Relaxed structures: BaNi2P2O8

Biaxial strain was applied to BaNi2P2O8 in the (10-10) plane. Positive strain is tensile. The atoms and the rest of the lattice relaxed, so that the only stress is the imposed one.

BaNi2P2O8 (R-3), +0.5% biaxial strain in the (10-10) plane, spin-polarized, relaxed in PBEsol (VASP):
{"group": "P-1", "cell": {"a": 4.763, "b": 4.763, "c": 8.251, "alpha": 73.35, "beta": 73.35, "gamma": 60.4}, "sites": [["Ba", "1a", 0, 0, 0], ["Ni", "2i", 0.1683, 0.1683, 0.4947], ["O", "2i", 0.1405, 0.4405, 0.6548], ["O", "2i", 0.2373, 0.8578, 0.3446], ["O", "2i", 0.3616, 0.3621, 0.9149], ["O", "2i", 0.4403, 0.7647, 0.6551], ["P", "2i", 0.4271, 0.4275, 0.7189]]}

BaNi2P2O8 (R-3), +1% biaxial strain in the (10-10) plane, spin-polarized, relaxed in PBEsol (VASP):
{"group": "P-1", "cell": {"a": 4.758, "b": 4.759, "c": 8.282, "alpha": 73.55, "beta": 73.55, "gamma": 60.8}, "sites": [["Ba", "1a", 0, 0, 0], ["Ni", "2i", 0.1681, 0.1681, 0.4948], ["O", "2i", 0.1405, 0.4411, 0.6538], ["O", "2i", 0.2385, 0.8561, 0.345], ["O", "2i", 0.362, 0.3631, 0.9131], ["O", "2i", 0.4408, 0.7654, 0.6543], ["P", "2i", 0.4274, 0.4282, 0.7179]]}

BaNi2P2O8 (R-3), +1.5% biaxial strain in the (10-10) plane, spin-polarized, relaxed in PBEsol (VASP):
13
Lattice="-4.8396 0 -0.0002 -2.42 0.0066 -4.0926 2.4199 -7.8641 1.3765" pbc="T T T"
Ni -4.839 -3.887 -2.719
O -1.691 -2.724 -2.653
O -3.206 -5.134 -2.624
O -2.424 -7.162 -1.356
P -2.423 -5.634 -1.36
O -0.933 -5.144 -1.393
P -2.417 -2.224 -1.356
O -2.416 -0.696 -1.36
O -3.907 -2.714 -1.324
O -3.149 -5.133 -0.063
O -1.634 -2.724 -0.092
Ni 0 -3.971 0.003
Ba 0 0 0

BaNi2P2O8 (R-3), +1.5% biaxial strain in the (10-10) plane, other dimensions held, spin-polarized, relaxed in PBEsol (VASP):
{"group": "P-1", "cell": {"a": 4.786, "b": 4.786, "c": 8.33, "alpha": 73.43, "beta": 73.43, "gamma": 60.74}, "sites": [["Ba", "1a", 0, 0, 0], ["Ni", "2i", 0.1681, 0.1682, 0.4948], ["O", "2i", 0.1421, 0.441, 0.6527], ["O", "2i", 0.2392, 0.8548, 0.3464], ["O", "2i", 0.3627, 0.3634, 0.9106], ["O", "2i", 0.4411, 0.7644, 0.6528], ["P", "2i", 0.4279, 0.4284, 0.7162]]}
